Relaxed structures: AgC2N3

In AgC2N3, one C atom in 16 (site 2 of 2) was replaced by As or Se. All runs used one cell of 48 atoms, in which the atoms and the lattice relaxed.

AgC2N3 (Pnma), relaxed in PBEsol (VASP):
{"group": "Pnma", "cell": {"a": 15.81, "b": 3.556, "c": 6.447}, "sites": [["Ag", "4c", 0.0748, 0.75, 0.1131], ["C", "4c", 0.0925, 0.25, 0.6139], ["C", "4c", 0.2317, 0.25, 0.5005], ["N", "4c", 0.0335, 0.25, 0.7249], ["N", "4c", 0.1511, 0.25, 0.4764], ["N", "4c", 0.1938, 0.75, 0.9989]]}

As substituting for C (site 2 of 2) in AgC2N3 (Pnma), 1 in 16, spin-polarized, relaxed in r2SCAN (VASP):
48
Lattice="0 7.1484 0 0.0638 -3.5742 -6.0757 -16.4762 0 0.181" pbc="T T T"
N -13.127 0.894 -5.863
C -11.957 0.894 -5.881
Ag -14.964 -2.681 -5.204
Ag -15.1 0.894 -5.204
C -9.74 0.894 -5.217
N -8.076 -2.681 -4.904
As -9.712 -2.681 -4.467
N -8.787 0.894 -4.533
N -0.524 0.894 -4.546
N -0.347 4.468 -4.471
C -1.481 0.894 -3.869
Ag -6.849 0.894 -3.785
Ag -6.452 4.468 -3.729
C -1.25 4.468 -3.725
N -4.87 0.894 -3.154
C -3.698 0.894 -3.177
N -14.121 -0.905 -2.955
N -2.424 0.894 -2.999
N -14.121 2.692 -2.955
N -4.588 4.468 -2.866
C -3.419 4.468 -2.938
N -2.142 4.468 -2.803
C -12.853 -0.822 -2.747
N -11.684 -0.756 -2.732
N -11.684 2.543 -2.732
C -12.853 2.609 -2.747
C -15.06 -0.87 -2.082
C -15.06 2.657 -2.082
Ag -9.738 -0.637 -1.959
Ag -9.738 2.424 -1.959
N -7.719 -0.904 -1.494
N -7.719 2.692 -1.494
N -16.001 -0.855 -1.384
N -16.001 2.642 -1.384
C -6.759 2.718 -0.815
C -6.759 6.217 -0.815
Ag -1.408 2.55 -0.702
Ag -1.408 6.385 -0.702
C -4.536 2.688 -0.103
C -4.536 6.248 -0.103
N -13.143 0.894 0.03
N -10.68 0.894 0.006
N -3.369 2.607 -0.03
N -5.807 2.798 0.032
N -10.748 4.468 -0.012
N -5.807 6.137 0.032
N -3.369 6.329 -0.03
C -11.965 0.894 0.078

As substituting for C (site 2 of 2) in AgC2N3 (Pnma), 1 in 16, spin-polarized, relaxed in PBEsol (VASP):
48
Lattice="0 7.2606 0 0.0334 -3.6303 -6.1373 -16.4911 0 0.1002" pbc="T T T"
N -13.096 -2.723 -6.055
C -11.91 -2.723 -6.03
C -11.999 0.908 -5.87
N -13.175 0.908 -5.848
Ag -14.945 -2.723 -5.268
Ag -15.109 0.908 -5.277
C -9.743 0.908 -5.258
N -8.057 -2.723 -4.982
N -8.756 0.908 -4.616
N -0.495 0.908 -4.643
As -9.684 4.538 -4.505
N -0.268 4.538 -4.49
C -1.488 0.908 -4.008
Ag -6.856 0.908 -3.929
Ag -6.437 4.538 -3.871
C -1.213 4.538 -3.79
N -4.921 0.908 -3.353
C -3.744 0.908 -3.367
N -2.472 0.908 -3.189
N -4.605 4.538 -3.056
C -3.428 4.538 -3.083
N -14.119 -0.928 -2.927
N -14.119 2.743 -2.927
N -2.156 4.538 -2.92
C -12.858 -0.828 -2.713
N -11.683 -0.757 -2.69
C -12.858 2.643 -2.713
N -11.683 2.572 -2.69
C -15.106 -0.86 -2.113
C -15.106 2.675 -2.113
Ag -9.787 -0.624 -1.973
Ag -9.787 2.439 -1.973
N -7.833 -0.871 -1.498
N -16.087 -0.82 -1.463
N -16.087 2.636 -1.463
N -7.833 2.686 -1.498
C -6.83 2.735 -0.878
C -6.83 6.341 -0.878
Ag -1.466 2.537 -0.817
Ag -1.466 6.539 -0.817
C -4.559 2.712 -0.256
C -4.559 6.364 -0.256
N -3.386 2.613 -0.211
N -3.386 6.463 -0.211
N -5.822 2.851 -0.104
N -5.822 6.225 -0.104
N -10.659 0.908 0.016
N -10.763 4.538 0.061

Se substituting for C (site 2 of 2) in AgC2N3 (Pnma), 1 in 16, relaxed in r2SCAN (VASP):
48
Lattice="0 7.1094 0 0.0739 -3.5547 -6.1509 -16.4078 0 0.1716" pbc="T T T"
C -11.849 0.889 -5.962
N -13.018 0.889 -5.948
Ag -14.964 -2.666 -5.273
Ag -14.983 0.889 -5.278
C -9.639 0.889 -5.285
N -8.109 -2.666 -5.04
Se -9.682 -2.666 -4.571
N -8.695 0.889 -4.589
N -0.467 0.889 -4.603
N -0.397 4.443 -4.505
C -1.415 0.889 -3.914
Ag -6.77 0.889 -3.819
Ag -6.51 4.443 -3.774
C -1.306 4.443 -3.766
N -4.796 0.889 -3.19
C -3.625 0.889 -3.213
N -14.051 -0.897 -3
N -2.35 0.889 -3.037
N -14.051 2.674 -3
C -3.477 4.443 -2.975
N -4.646 4.443 -2.898
C -12.784 -0.832 -2.785
N -11.614 -0.78 -2.761
C -12.784 2.609 -2.785
N -11.614 2.557 -2.761
N -2.198 4.443 -2.845
C -14.99 -0.874 -2.125
C -14.99 2.651 -2.125
Ag -9.682 -0.637 -1.969
Ag -9.682 2.414 -1.969
N -7.668 -0.919 -1.534
N -7.668 2.696 -1.534
N -15.929 -0.865 -1.425
N -15.929 2.642 -1.425
C -6.724 2.702 -0.834
C -6.724 6.185 -0.834
Ag -1.394 2.561 -0.715
Ag -1.394 6.326 -0.715
C -4.514 2.668 -0.097
C -4.514 6.219 -0.097
N -10.683 0.889 -0.039
N -3.346 2.606 -0.024
N -5.788 2.748 0.035
N -10.648 4.443 -0.015
N -5.788 6.139 0.035
N -3.346 6.281 -0.024
N -13.146 0.889 0.05
C -11.967 0.889 0.059

Se substituting for C (site 2 of 2) in AgC2N3 (Pnma), 1 in 16, relaxed in PBEsol (VASP):
48
Lattice="0 7.2207 0 0.0386 -3.6103 -6.2439 -16.4203 0 0.0799" pbc="T T T"
N -13.08 -2.708 -6.151
C -11.895 -2.708 -6.151
N -13.095 0.903 -5.972
C -11.919 0.903 -5.995
Ag -14.94 -2.708 -5.385
Ag -15.019 0.903 -5.379
C -9.669 0.903 -5.373
N -8.106 -2.708 -5.096
N -8.687 0.903 -4.722
N -0.463 0.903 -4.7
Se -9.688 4.513 -4.62
N -0.323 4.513 -4.571
C -1.449 0.903 -4.057
Ag -6.805 0.903 -4.002
Ag -6.502 4.513 -3.917
C -1.271 4.513 -3.874
N -4.877 0.903 -3.416
C -3.7 0.903 -3.419
N -2.43 0.903 -3.233
N -4.662 4.513 -3.106
C -3.486 4.513 -3.149
N -14.04 -0.912 -3.003
N -14.04 2.717 -3.003
N -2.212 4.513 -3.002
C -12.779 -0.831 -2.78
C -12.779 2.636 -2.78
N -11.603 -0.772 -2.745
N -11.603 2.577 -2.745
C -15.025 -0.867 -2.184
C -15.025 2.672 -2.184
Ag -9.713 -0.638 -2.027
Ag -9.713 2.443 -2.027
N -7.767 -0.887 -1.543
N -16.002 -0.842 -1.529
N -16.002 2.647 -1.529
N -7.767 2.692 -1.543
C -6.781 2.715 -0.898
C -6.781 6.31 -0.898
Ag -1.437 2.564 -0.835
Ag -1.437 6.462 -0.835
N -3.349 2.627 -0.212
C -4.524 2.693 -0.249
C -4.524 6.332 -0.249
N -3.349 6.399 -0.212
N -5.792 2.78 -0.091
N -5.792 6.246 -0.091
N -10.649 0.903 -0.01
N -10.688 4.513 0.045
